Relaxed structures: PdP2

In PdP2, every P atom was replaced by As or Sb. Each began in the structure of PdP2, and the atoms and the lattice relaxed within its symmetry.

PdAs2 (C2/c), held on the lattice of PdP2, relaxed in PBEsol (Quantum ESPRESSO):
{"group": "C2/c", "cell": {"a": 6.779, "b": 5.85, "c": 5.86, "beta": 122.03}, "sites": [["As", "8f", 0.203, 0.3855, 0.335], ["Pd", "4c", 0.25, 0.25, 0]]}
